Relaxed structures from a DFT study of interstitial Si in Sc2O3 (Ia-3)

They can include metastable forms and reference structures, such as a clean host or a free molecule. Learned potentials proposed many of the starting structures, and made any amorphous part.

A periodic cell (O48Sc32Si, charge +2), relaxed in r2SCAN:
81
Lattice="0 0 -9.8336 0 9.8336 0 9.8336 0 0" pbc="T T T"
Sc 0.038 0.018 -9.762
Sc 7.377 2.113 -9.755
Sc 4.936 4.934 -9.824
Sc 7.375 7.046 -9.824
Sc 2.495 7.721 -9.822
O 3.563 1.317 -8.939
O 6.314 3.642 -8.866
O 1.422 6.186 -8.916
O 8.452 8.552 -8.889
O 4.029 8.446 -8.568
O 0.951 3.527 -8.533
O 8.552 5.821 -8.451
O 5.878 6.317 -8.525
O 6.214 0.937 -8.418
O 8.884 1.39 -8.411
O 3.638 3.988 -8.441
O 1.317 8.875 -8.353
Sc 0.007 7.297 -7.812
Sc 4.939 2.492 -7.711
Sc 2.924 0.029 -7.463
Sc 2.146 4.934 -7.384
Sc 7.044 4.912 -7.36
Sc 7.718 9.79 -7.392
Sc 0.048 2.513 -7.013
Sc 4.935 7.373 -7.032
O 1.409 0.999 -6.424
O 8.547 3.936 -6.262
O 3.68 5.84 -6.311
O 8.877 8.34 -6.294
O 6.188 8.918 -6.295
O 4.001 1.417 -6.205
O 5.877 3.537 -6.178
O 0.993 6.402 -6.205
O 3.459 8.555 -5.881
O 1.406 3.68 -5.839
O 6.345 6.225 -5.839
O 8.665 1.137 -5.638
Sc 0.542 9.337 -5.423
Sc 2.507 2.153 -4.966
Sc 4.955 4.924 -4.909
Sc 0.014 4.997 -4.924
Sc 2.57 6.943 -4.896
Sc 7.357 7.748 -4.939
Sc 4.872 9.83 -4.903
Sc 7.35 2.897 -4.794
Si 8.905 0.96 -3.961
O 6.148 1.337 -4.04
O 3.53 3.656 -3.985
O 8.474 6.345 -3.937
O 1.53 8.457 -3.926
O 0.749 1.19 -3.797
O 8.729 9.119 -3.721
O 8.981 3.72 -3.586
O 4.047 6.303 -3.607
O 5.931 8.494 -3.6
O 3.522 0.986 -3.531
O 6.233 4.009 -3.484
O 1.314 5.87 -3.506
Sc 4.869 2.49 -2.811
Sc 0.073 7.365 -2.77
Sc 6.968 0.132 -2.406
Sc 2.818 4.931 -2.43
Sc 7.753 5.001 -2.432
Sc 2.119 9.819 -2.411
Sc 4.955 7.397 -2.096
Sc 9.728 2.519 -2.024
O 1.286 3.993 -1.385
O 6.225 5.891 -1.37
O 3.641 8.918 -1.397
O 5.858 1.44 -1.288
O 3.978 3.555 -1.284
O 8.928 6.34 -1.268
O 8.53 0.885 -1.202
O 0.952 8.46 -1.242
O 1.372 1.325 -0.991
O 8.425 3.636 -0.914
O 3.55 6.23 -0.935
O 6.331 8.581 -0.932
Sc 4.943 0.015 -0.008
Sc 2.47 2.828 -0.013
Sc 0.017 4.916 -0.001

A periodic cell (O48Sc32Si, charge +4), relaxed in r2SCAN:
81
Lattice="0 0 -9.8336 0 9.8336 0 9.8336 0 0" pbc="T T T"
O 3.574 1.29 -8.909
O 6.271 3.64 -8.917
O 1.366 6.229 -8.896
O 8.433 8.5 -8.864
O 0.877 3.538 -8.552
O 4.015 8.437 -8.553
O 6.272 1.001 -8.495
O 3.584 3.97 -8.451
O 8.495 5.764 -8.48
O 5.824 6.3 -8.539
O 1.308 8.958 -8.354
O 9.335 1.035 -8.306
Sc 9.768 7.124 -7.777
Sc 4.902 2.524 -7.739
Si 0.368 0.002 -7.376
Sc 3.094 0 -7.376
Sc 2.114 4.917 -7.377
Sc 6.955 4.917 -7.376
Sc 7.532 9.832 -7.376
Sc 9.767 2.712 -6.975
Sc 4.901 7.309 -7.01
O 1.309 0.878 -6.398
O 9.336 8.801 -6.446
O 8.494 4.069 -6.269
O 3.584 5.864 -6.303
O 6.272 8.832 -6.256
O 4.014 1.396 -6.198
O 5.824 3.535 -6.213
O 0.877 6.296 -6.2
O 8.435 1.335 -5.888
O 1.365 3.606 -5.856
O 6.271 6.194 -5.834
O 3.574 8.545 -5.843
Sc 4.913 0.014 -4.866
Sc 2.505 2.146 -4.895
Sc 7.325 2.827 -4.904
Sc 4.875 4.916 -4.908
Sc 9.82 4.929 -4.853
Sc 2.432 7.056 -4.912
Sc 7.232 7.648 -4.791
Sc 9.733 0.121 -4.649
O 6.305 1.282 -3.971
O 3.491 3.63 -3.983
O 8.422 6.21 -3.973
O 1.339 8.6 -3.974
O 0.973 1.462 -3.631
O 8.864 3.516 -3.623
O 3.942 6.312 -3.63
O 5.814 8.424 -3.606
O 3.631 0.948 -3.53
O 6.17 3.987 -3.523
O 1.276 5.875 -3.521
O 8.484 8.873 -3.533
Sc 4.888 2.495 -2.815
Sc 9.83 7.331 -2.813
Sc 2.153 0.002 -2.46
Sc 6.965 0.001 -2.458
Sc 2.783 4.916 -2.46
Sc 7.687 4.917 -2.458
Sc 9.832 2.504 -2.105
Sc 4.888 7.339 -2.105
O 8.486 0.962 -1.385
O 1.275 3.961 -1.397
O 6.17 5.848 -1.396
O 3.63 8.886 -1.389
O 5.814 1.412 -1.312
O 3.942 3.521 -1.289
O 8.866 6.317 -1.296
O 0.974 8.373 -1.288
O 1.338 1.232 -0.945
O 8.422 3.624 -0.945
O 3.489 6.205 -0.937
O 6.304 8.551 -0.946
Sc 9.733 9.711 -0.267
Sc 7.234 2.185 -0.127
Sc 9.82 4.906 -0.064
Sc 4.912 9.822 -0.053
Sc 2.431 2.776 -0.009
Sc 4.876 4.919 -0.012
Sc 7.327 7.005 -0.015
Sc 2.505 7.69 -0.023

A periodic cell (O48Sc32Si), relaxed in r2SCAN:
81
Lattice="0 0 -9.8336 0 9.8336 0 9.8336 0 0" pbc="T T T"
Sc 7.359 2.065 -9.779
Sc 2.488 2.828 -9.784
Sc 9.83 4.947 -9.759
Sc 9.829 9.795 -9.773
O 3.558 1.289 -8.899
O 6.31 3.619 -8.895
O 1.379 6.246 -8.926
O 8.444 8.518 -8.898
O 5.868 6.286 -8.576
O 3.994 8.408 -8.588
O 6.199 0.9 -8.462
O 8.916 1.382 -8.499
O 0.944 3.528 -8.534
O 3.675 3.986 -8.467
O 8.542 5.875 -8.403
O 1.31 8.868 -8.442
Sc 4.96 2.449 -7.767
Sc 0.004 7.387 -7.737
Sc 2.204 5.008 -7.467
Sc 7.045 4.897 -7.386
Sc 2.848 9.802 -7.402
Sc 7.693 9.797 -7.386
Sc 4.946 7.369 -7.06
Sc 0.061 2.434 -6.934
O 1.381 0.883 -6.343
O 4.107 1.343 -6.267
O 8.569 3.97 -6.272
O 3.688 5.886 -6.32
O 6.197 8.864 -6.295
O 5.864 3.519 -6.215
O 0.988 6.378 -6.222
O 8.863 8.377 -6.215
O 1.611 3.778 -6.04
O 8.328 1.192 -5.9
O 6.356 6.193 -5.897
O 3.547 8.536 -5.878
Sc 2.683 2.282 -5.137
Sc 7.331 2.754 -4.965
Sc 0.083 5.021 -5.027
Sc 9.807 9.759 -4.985
Sc 4.991 4.964 -4.909
Sc 2.511 7.046 -4.911
Sc 7.365 7.687 -4.908
Sc 4.905 9.794 -4.901
Si 0.43 2.484 -4.07
O 6.282 1.259 -3.966
O 3.676 3.66 -4.04
O 8.468 6.116 -4
O 1.41 8.549 -3.992
O 3.505 0.993 -3.598
O 1.298 5.871 -3.555
O 3.982 6.291 -3.629
O 5.833 8.419 -3.625
O 8.876 3.358 -3.543
O 6.268 3.953 -3.53
O 8.497 8.771 -3.53
O 0.273 1.009 -3.254
Sc 4.926 2.443 -2.821
Sc 0 7.357 -2.807
Sc 2.749 4.813 -2.515
Sc 2.068 9.828 -2.453
Sc 7.74 4.899 -2.433
Sc 7.052 9.809 -2.447
Sc 4.899 7.353 -2.118
Sc 0.011 2.458 -1.691
O 6.217 5.84 -1.426
O 3.611 8.899 -1.441
O 5.838 1.377 -1.296
O 3.972 3.503 -1.319
O 8.889 6.304 -1.286
O 0.932 8.434 -1.293
O 8.473 0.87 -1.235
O 1.3 4.056 -1.245
O 3.518 6.178 -0.967
O 6.296 8.522 -0.947
O 1.438 1.267 -0.838
O 8.394 3.654 -0.846
Sc 4.932 4.907 -0.049
Sc 7.374 7.02 -0.012
Sc 2.465 7.715 -0.042
Sc 4.906 9.823 -0.037

A periodic cell (O48Sc32Si, charge -2), relaxed in r2SCAN:
81
Lattice="0 0 -9.8336 0 9.8336 0 9.8336 0 0" pbc="T T T"
Sc 9.774 0.116 -9.759
Sc 2.427 2.765 -9.785
Sc 4.883 4.92 -9.831
Sc 9.831 4.919 -9.828
O 3.641 1.313 -8.973
O 6.272 3.658 -8.903
O 1.411 6.13 -8.923
O 8.355 8.565 -8.912
O 1.197 8.643 -8.733
O 8.633 1.631 -8.617
O 4.032 8.346 -8.614
O 0.919 3.539 -8.544
O 8.528 5.837 -8.452
O 5.863 6.294 -8.544
O 6.152 0.91 -8.45
O 3.618 3.973 -8.428
Sc 4.95 2.481 -7.738
Sc 9.784 7.393 -7.663
Si 0.946 0.003 -7.375
Sc 3.299 -0.001 -7.376
Sc 7.734 0 -7.377
Sc 2.088 4.917 -7.376
Sc 7.024 4.917 -7.376
Sc 9.78 2.444 -7.09
Sc 4.949 7.351 -7.013
O 8.527 3.997 -6.299
O 3.617 5.86 -6.324
O 6.152 8.923 -6.303
O 5.861 3.54 -6.208
O 0.919 6.296 -6.208
O 4.03 1.487 -6.138
O 8.634 8.205 -6.137
O 1.19 1.196 -6.017
O 8.352 1.27 -5.841
O 1.41 3.705 -5.829
O 6.272 6.175 -5.848
O 3.642 8.521 -5.779
Sc 2.427 7.069 -4.966
Sc 9.772 9.722 -4.989
Sc 4.946 0.029 -4.866
Sc 7.38 2.814 -4.919
Sc 4.882 4.913 -4.922
Sc 9.831 4.915 -4.923
Sc 7.286 7.666 -4.851
Sc 2.427 2.158 -4.827
O 8.406 6.171 -3.956
O 1.371 8.539 -3.998
O 6.319 1.312 -3.944
O 3.52 3.662 -3.941
O 8.886 3.52 -3.632
O 3.966 6.316 -3.646
O 5.802 8.474 -3.592
O 3.615 0.969 -3.491
O 0.911 1.376 -3.54
O 6.186 3.986 -3.524
O 1.281 5.863 -3.527
O 8.503 8.851 -3.498
Sc 4.899 2.469 -2.799
Sc 9.817 7.38 -2.815
Sc 2.05 0.001 -2.46
Sc 7.035 0.001 -2.459
Sc 2.783 4.916 -2.459
Sc 7.712 4.917 -2.459
Sc 9.816 2.455 -2.103
Sc 4.899 7.364 -2.12
O 8.504 0.982 -1.421
O 1.281 3.97 -1.392
O 6.187 5.847 -1.394
O 0.911 8.46 -1.378
O 3.615 8.866 -1.429
O 5.801 1.36 -1.327
O 3.966 3.517 -1.272
O 8.887 6.312 -1.287
O 8.406 3.662 -0.963
O 3.521 6.173 -0.978
O 6.318 8.521 -0.973
O 1.371 1.296 -0.92
Sc 7.285 2.168 -0.069
Sc 2.427 7.677 -0.092
Sc 4.945 9.805 -0.054
Sc 7.382 7.02 0

A periodic cell (O48Sc32Si, charge -1, atomic moments summing to 0.7 μB), relaxed in r2SCAN:
81
Lattice="0 0 -9.8336 0 9.8336 0 9.8336 0 0" pbc="T T T"
Sc 7.354 2.063 -9.761
Sc 2.472 2.835 -9.788
Sc 9.822 4.953 -9.759
Sc 9.831 9.795 -9.764
O 3.552 1.289 -8.911
O 6.297 3.615 -8.888
O 1.371 6.252 -8.942
O 8.444 8.517 -8.888
O 0.927 3.532 -8.554
O 5.864 6.283 -8.579
O 3.996 8.4 -8.599
O 6.197 0.892 -8.458
O 8.917 1.385 -8.49
O 3.673 3.986 -8.479
O 1.315 8.854 -8.451
O 8.538 5.882 -8.396
Sc 4.951 2.446 -7.764
Sc 0.014 7.38 -7.715
Sc 2.21 5.021 -7.472
Sc 7.042 4.892 -7.382
Sc 2.858 9.796 -7.406
Sc 7.705 9.799 -7.376
Sc 4.954 7.368 -7.061
Sc 0.077 2.453 -6.927
O 1.375 0.871 -6.404
O 4.136 1.296 -6.287
O 8.556 3.974 -6.284
O 3.701 5.888 -6.326
O 6.214 8.852 -6.297
O 5.86 3.51 -6.211
O 1.012 6.36 -6.229
O 8.885 8.396 -6.203
O 1.676 3.737 -6.116
O 8.336 1.206 -5.9
O 6.359 6.189 -5.897
O 3.554 8.526 -5.878
Sc 2.693 2.253 -5.141
Sc 0.094 4.926 -4.981
Sc 9.83 9.817 -4.977
Sc 7.358 2.76 -4.943
Sc 4.985 4.956 -4.911
Sc 2.496 7.046 -4.919
Sc 7.391 7.676 -4.905
Sc 4.92 9.787 -4.903
Si 0.492 2.544 -4.068
O 6.301 1.256 -3.963
O 3.681 3.653 -4.036
O 8.458 6.117 -3.975
O 1.417 8.584 -3.999
O 3.568 0.966 -3.583
O 3.977 6.288 -3.635
O 5.847 8.407 -3.625
O 8.804 3.318 -3.462
O 6.25 3.965 -3.53
O 1.303 5.906 -3.54
O 8.502 8.777 -3.529
O 0.185 1.058 -3.238
Sc 4.933 2.442 -2.821
Sc 9.83 7.365 -2.814
Sc 2.053 0.045 -2.476
Sc 2.722 4.787 -2.542
Sc 7.739 4.889 -2.437
Sc 7.064 9.811 -2.45
Sc 4.891 7.349 -2.125
Sc 9.801 2.463 -1.693
O 3.6 8.908 -1.451
O 6.21 5.843 -1.423
O 5.838 1.38 -1.292
O 3.962 3.497 -1.322
O 8.885 6.315 -1.282
O 0.926 8.454 -1.304
O 8.455 0.857 -1.201
O 1.287 4.063 -1.246
O 3.514 6.179 -0.97
O 6.291 8.522 -0.948
O 1.42 1.279 -0.841
O 8.378 3.661 -0.806
Sc 4.923 4.906 -0.058
Sc 2.455 7.719 -0.06
Sc 7.373 7.021 -0.01
Sc 4.9 9.822 -0.046

A periodic cell (O48Sc32Si, charge +1, atomic moments summing to 0.6 μB), relaxed in r2SCAN:
81
Lattice="0 0 -9.8336 0 9.8336 0 9.8336 0 0" pbc="T T T"
Sc 7.338 2.063 -9.774
Sc 2.491 2.819 -9.805
Sc 0.003 4.944 -9.788
Sc 9.823 9.778 -9.77
O 3.545 1.286 -8.896
O 6.31 3.619 -8.893
O 1.374 6.247 -8.945
O 8.429 8.524 -8.881
O 0.941 3.524 -8.571
O 5.871 6.291 -8.568
O 3.984 8.422 -8.571
O 8.913 1.382 -8.495
O 3.671 3.982 -8.477
O 6.203 0.902 -8.447
O 8.548 5.856 -8.417
O 1.298 8.885 -8.417
Sc 4.952 2.451 -7.773
Sc 9.83 7.375 -7.754
Sc 2.212 5.013 -7.486
Sc 7.043 4.899 -7.389
Sc 2.837 9.808 -7.384
Sc 7.702 9.811 -7.364
Sc 4.948 7.378 -7.055
Sc 0.062 2.448 -6.989
O 4.106 1.341 -6.272
O 8.571 3.952 -6.27
O 3.692 5.882 -6.323
O 6.202 8.877 -6.282
O 1.37 0.922 -6.247
O 5.85 3.516 -6.214
O 0.994 6.391 -6.239
O 8.855 8.361 -6.217
O 1.601 3.774 -6.076
O 6.355 6.192 -5.892
O 3.54 8.538 -5.872
O 8.415 1.21 -5.842
Sc 2.721 2.307 -5.152
Sc 0.072 5.051 -5.06
Sc 7.299 2.748 -4.971
Sc 9.823 9.656 -4.989
Sc 4.988 4.969 -4.908
Sc 2.522 7.029 -4.918
Sc 7.351 7.684 -4.897
Sc 4.896 9.793 -4.895
Si 0.405 2.488 -4.114
O 6.276 1.258 -3.968
O 3.646 3.68 -4.014
O 8.467 6.112 -4.001
O 1.419 8.522 -3.976
O 3.495 1.012 -3.594
O 1.3 5.84 -3.569
O 3.994 6.305 -3.626
O 5.837 8.425 -3.618
O 8.908 3.344 -3.54
O 6.271 3.946 -3.538
O 8.516 8.772 -3.526
O 0.317 1.047 -3.306
Sc 4.919 2.444 -2.81
Sc 0.007 7.335 -2.797
Sc 2.784 4.87 -2.486
Sc 2.08 9.813 -2.451
Sc 7.729 4.905 -2.433
Sc 7.047 9.806 -2.449
Sc 4.908 7.364 -2.107
Sc 9.797 2.427 -1.673
O 6.219 5.842 -1.425
O 3.614 8.907 -1.431
O 5.837 1.376 -1.292
O 3.977 3.515 -1.313
O 1.29 4.012 -1.313
O 8.887 6.298 -1.288
O 0.93 8.429 -1.285
O 8.476 0.87 -1.239
O 3.522 6.193 -0.953
O 1.417 1.258 -0.853
O 8.388 3.642 -0.856
O 6.298 8.527 -0.941
Sc 4.937 4.912 -0.039
Sc 7.371 7.021 -0.008
Sc 2.467 7.727 -0.029
Sc 4.908 9.821 -0.022

A periodic cell (O48Sc32Si, charge +3, atomic moments summing to 0.7 μB), relaxed in r2SCAN:
81
Lattice="0 0 -9.8336 0 9.8336 0 9.8336 0 0" pbc="T T T"
Sc 0.037 0.022 -9.785
Sc 4.925 0.012 -9.824
Sc 7.38 2.119 -9.787
Sc 2.491 2.834 -9.827
Sc 0.021 4.934 -9.813
Sc 4.936 4.934 -9.822
Sc 7.378 7.029 -9.826
Sc 2.491 7.72 -9.814
O 3.564 1.32 -8.922
O 6.325 3.636 -8.885
O 1.42 6.199 -8.898
O 8.447 8.56 -8.911
O 4.011 8.451 -8.555
O 0.957 3.532 -8.529
O 8.549 5.835 -8.451
O 5.873 6.322 -8.531
O 6.218 0.942 -8.432
O 8.882 1.388 -8.438
O 3.643 3.995 -8.436
O 1.301 8.898 -8.354
Sc 0.003 7.308 -7.808
Sc 4.939 2.492 -7.727
Sc 2.918 0.034 -7.448
Sc 2.148 4.94 -7.379
Sc 7.034 4.931 -7.382
Sc 7.706 9.787 -7.42
Sc 0.051 2.522 -7.025
Sc 4.928 7.378 -7.035
O 1.402 1.004 -6.394
O 8.542 3.952 -6.286
O 3.667 5.859 -6.308
O 8.866 8.363 -6.291
O 6.19 8.92 -6.295
O 4.02 1.425 -6.196
O 5.855 3.56 -6.201
O 0.97 6.402 -6.19
O 3.464 8.569 -5.859
O 1.405 3.678 -5.839
O 6.337 6.228 -5.845
O 8.645 1.194 -5.594
Sc 0.549 9.321 -5.438
Sc 2.529 2.165 -4.968
Sc 4.896 0.001 -4.903
Sc 7.296 2.935 -4.889
Sc 4.934 4.943 -4.913
Sc 0.013 4.973 -4.923
Sc 2.558 6.95 -4.892
Sc 7.346 7.734 -4.943
Si 8.908 0.959 -3.965
O 6.282 1.313 -4.005
O 3.541 3.651 -3.98
O 8.476 6.319 -3.936
O 1.502 8.464 -3.921
O 0.703 1.221 -3.732
O 8.673 9.164 -3.702
O 8.948 3.583 -3.611
O 4.032 6.305 -3.605
O 5.915 8.47 -3.599
O 3.547 0.987 -3.534
O 6.227 4.012 -3.514
O 1.307 5.85 -3.501
Sc 4.897 2.488 -2.804
Sc 0.077 7.338 -2.76
Sc 6.933 0.035 -2.354
Sc 2.837 4.931 -2.433
Sc 7.748 4.969 -2.433
Sc 2.132 9.815 -2.404
Sc 4.938 7.376 -2.089
Sc 9.832 2.57 -1.987
O 1.311 4.014 -1.363
O 6.23 5.872 -1.379
O 3.638 8.912 -1.391
O 8.555 0.918 -1.339
O 5.857 1.409 -1.284
O 3.996 3.545 -1.287
O 8.925 6.325 -1.273
O 0.951 8.461 -1.244
O 1.4 1.325 -0.974
O 8.459 3.638 -0.912
O 3.547 6.224 -0.929
O 6.308 8.555 -0.91

A periodic cell (O48Sc32Si), relaxed in r2SCAN:
81
Lattice="0 0 -9.8336 0 9.8336 0 9.8336 0 0" pbc="T T T"
Sc 4.976 0.005 -9.829
Sc 4.879 4.894 -9.813
Sc 0.016 4.986 -9.825
Sc 2.434 2.815 -9.705
Sc 7.278 6.923 -9.744
Si 0.784 0.626 -9.22
O 3.668 1.318 -8.93
O 6.286 3.657 -8.893
O 1.404 6.279 -8.88
O 8.327 8.48 -8.788
O 0.912 3.698 -8.516
O 5.81 6.273 -8.499
O 4.022 8.463 -8.546
O 1.364 8.897 -8.452
O 6.195 0.918 -8.442
O 8.6 1.705 -8.38
O 3.625 3.983 -8.394
O 8.549 5.862 -8.412
Sc 4.96 2.468 -7.719
Sc 9.831 7.402 -7.694
Sc 2.833 0.116 -7.392
Sc 2.116 4.968 -7.36
Sc 7.736 0.082 -7.348
Sc 7.053 4.892 -7.339
Sc 0.117 2.409 -7.074
Sc 4.934 7.413 -7.008
O 8.573 3.994 -6.279
O 3.659 5.881 -6.297
O 6.231 8.927 -6.295
O 1.331 0.886 -6.154
O 3.984 1.446 -6.203
O 5.89 3.539 -6.19
O 0.95 6.332 -6.196
O 8.92 8.468 -6.148
O 1.448 3.629 -5.858
O 3.544 8.567 -5.863
O 8.495 1.29 -5.759
O 6.343 6.228 -5.836
Sc 4.901 0.027 -4.96
Sc 2.468 2.117 -4.874
Sc 7.428 2.834 -4.915
Sc 0.032 4.878 -4.949
Sc 4.945 4.93 -4.913
Sc 2.51 7.035 -4.933
Sc 7.394 7.738 -4.908
Sc 0.015 0.02 -4.842
O 6.269 1.343 -4.039
O 3.551 3.648 -3.964
O 8.476 6.197 -3.997
O 1.428 8.523 -3.991
O 5.851 8.466 -3.653
O 8.935 3.539 -3.6
O 1.345 5.8 -3.559
O 4.015 6.318 -3.613
O 3.65 0.942 -3.526
O 0.973 1.396 -3.544
O 6.236 4.009 -3.506
O 8.576 8.879 -3.358
Sc 0.089 7.275 -2.915
Sc 4.906 2.496 -2.802
Sc 6.91 0.093 -2.568
Sc 7.738 4.952 -2.458
Sc 2.178 9.797 -2.473
Sc 2.833 4.902 -2.436
Sc 0.013 2.493 -2.086
Sc 4.962 7.368 -2.121
O 8.446 1.056 -1.508
O 1.303 3.981 -1.354
O 6.199 5.843 -1.364
O 1.032 8.334 -1.372
O 3.709 8.871 -1.407
O 5.814 1.399 -1.317
O 3.979 3.535 -1.267
O 8.882 6.473 -1.262
O 6.482 8.57 -0.966
O 1.546 1.233 -0.934
O 8.45 3.716 -0.938
O 3.543 6.206 -0.938
Sc 9.059 9.099 -0.752
Sc 7.351 2.187 -0.007
Sc 2.522 7.722 -0.007

A periodic cell (O48Sc32Si), relaxed in r2SCAN:
81
Lattice="0 0 -9.8336 0 9.8336 0 9.8336 0 0" pbc="T T T"
Sc 4.875 0.082 -9.819
Sc 2.397 2.834 -9.796
Sc 9.74 4.939 -9.809
Sc 0.018 9.819 -9.802
Sc 7.458 2.013 -9.738
Sc 2.471 7.728 -9.699
Si 4.236 5.599 -9.166
O 3.494 1.352 -8.872
O 1.206 6.254 -8.93
O 8.412 8.578 -8.881
O 6.405 3.554 -8.779
O 8.928 1.365 -8.486
O 0.871 3.578 -8.53
O 5.889 6.431 -8.508
O 3.996 8.612 -8.504
O 6.198 0.934 -8.415
O 8.466 5.887 -8.426
O 1.267 8.909 -8.382
O 3.565 3.916 -8.312
Sc 4.907 2.475 -7.664
Sc 9.764 7.403 -7.71
Sc 2.776 0.059 -7.356
Sc 2.1 5.056 -7.406
Sc 6.988 4.956 -7.329
Sc 7.687 9.832 -7.325
Sc 9.805 2.513 -6.997
Sc 4.768 7.35 -7.027
O 1.242 0.981 -6.284
O 8.503 4.019 -6.283
O 6.157 8.907 -6.29
O 3.947 1.409 -6.18
O 0.915 6.375 -6.2
O 8.847 8.475 -6.173
O 5.828 3.548 -6.121
O 3.573 5.828 -6.14
O 8.397 1.327 -5.819
O 1.353 3.668 -5.849
O 6.249 6.226 -5.809
O 3.451 8.557 -5.85
Sc 9.795 0.033 -4.892
Sc 2.392 2.14 -4.926
Sc 7.348 2.827 -4.881
Sc 0.004 4.958 -4.948
Sc 2.423 7.047 -4.864
Sc 7.312 7.762 -4.908
Sc 4.869 9.808 -4.938
Sc 4.887 4.948 -4.839
O 6.258 1.287 -3.986
O 3.478 3.631 -3.984
O 8.455 6.272 -4.027
O 1.352 8.582 -3.946
O 3.551 0.897 -3.558
O 0.887 1.431 -3.597
O 8.886 3.568 -3.634
O 3.94 6.33 -3.566
O 5.808 8.473 -3.605
O 1.249 5.878 -3.513
O 8.498 8.939 -3.498
O 6.154 3.974 -3.348
Sc 4.806 2.366 -2.912
Sc 9.824 7.432 -2.786
Sc 7.811 5.021 -2.555
Sc 2.061 0.018 -2.412
Sc 6.998 0.043 -2.448
Sc 2.732 4.922 -2.446
Sc 9.785 2.479 -2.096
Sc 4.869 7.432 -2.09
O 6.266 5.977 -1.501
O 8.539 0.94 -1.358
O 3.846 3.421 -1.369
O 1.194 3.998 -1.374
O 5.851 1.572 -1.254
O 8.886 6.346 -1.295
O 0.917 8.469 -1.258
O 3.598 8.952 -1.35
O 8.25 3.671 -0.951
O 3.401 6.257 -0.99
O 1.352 1.321 -0.905
O 6.278 8.635 -0.927
Sc 5.659 4.164 -0.755
Sc 7.349 7.091 -0.007

A periodic cell (O48Sc32Si, charge -1, atomic moments summing to 0.6 μB), relaxed in r2SCAN:
81
Lattice="0 0 -9.8336 0 9.8336 0 9.8336 0 0" pbc="T T T"
Sc 4.848 0.041 -9.807
Sc 9.769 0.006 -9.832
Sc 7.411 2.209 -9.77
Sc 0.015 4.993 -9.821
Sc 7.385 7.092 -9.821
Sc 2.376 2.783 -9.731
Sc 4.95 4.998 -9.732
O 1.401 6.262 -8.866
O 3.398 1.244 -8.776
O 8.409 8.586 -8.842
O 6.52 3.749 -8.716
O 3.97 8.45 -8.556
O 6.199 0.976 -8.472
O 8.883 1.44 -8.52
O 0.866 3.612 -8.493
O 5.913 6.4 -8.505
O 8.579 5.933 -8.415
O 1.262 8.916 -8.43
O 3.589 4.072 -8.313
Sc 4.91 2.537 -7.79
Sc 0.004 7.429 -7.683
Sc 7.726 0.055 -7.36
Sc 2.08 4.974 -7.331
Sc 7.091 5.013 -7.303
Sc 2.768 9.832 -7.348
Sc 9.815 2.513 -7.002
Sc 4.913 7.393 -7.028
O 6.232 8.885 -6.364
O 1.27 0.975 -6.298
O 8.576 4.051 -6.255
O 3.617 5.918 -6.283
O 4.007 1.437 -6.244
O 5.852 3.565 -6.182
O 8.908 8.504 -6.167
O 0.934 6.376 -6.148
O 3.537 8.547 -5.883
O 8.463 1.34 -5.848
O 1.376 3.665 -5.83
O 6.3 6.27 -5.803
Sc 2.44 2.11 -4.979
Sc 4.941 9.813 -5.027
Sc 0.026 0.044 -4.854
Sc 7.407 2.875 -4.941
Sc 0.027 4.965 -4.851
Sc 4.922 4.982 -4.938
Sc 2.465 7.091 -4.867
Sc 7.398 7.763 -4.895
O 6.37 1.258 -4.082
O 3.498 3.668 -4.014
O 8.461 6.259 -3.95
O 1.398 8.6 -3.962
O 3.587 0.794 -3.795
O 0.959 1.473 -3.583
O 8.901 3.58 -3.6
O 6.245 4.037 -3.619
O 3.987 6.345 -3.605
O 5.874 8.461 -3.637
O 1.32 5.9 -3.461
O 8.554 8.946 -3.488
Sc 4.886 2.399 -3.235
Sc 0.039 7.452 -2.781
Sc 7.025 0.034 -2.472
Sc 2.838 4.942 -2.428
Sc 7.687 4.954 -2.438
Sc 2.232 0.255 -2.33
Sc 9.815 2.514 -2.067
Sc 4.929 7.415 -2.1
O 3.457 1.945 -1.606
O 8.476 0.996 -1.377
O 5.864 1.478 -1.359
O 6.227 5.957 -1.366
O 3.639 8.897 -1.382
O 1.334 4.023 -1.348
O 8.909 6.379 -1.271
O 0.962 8.525 -1.278
Si 4.751 2.795 -0.916
O 8.464 3.699 -0.922
O 3.536 6.219 -0.922
O 6.302 8.63 -0.924
O 1.173 1.35 -0.808
Sc 2.443 7.756 -0.004
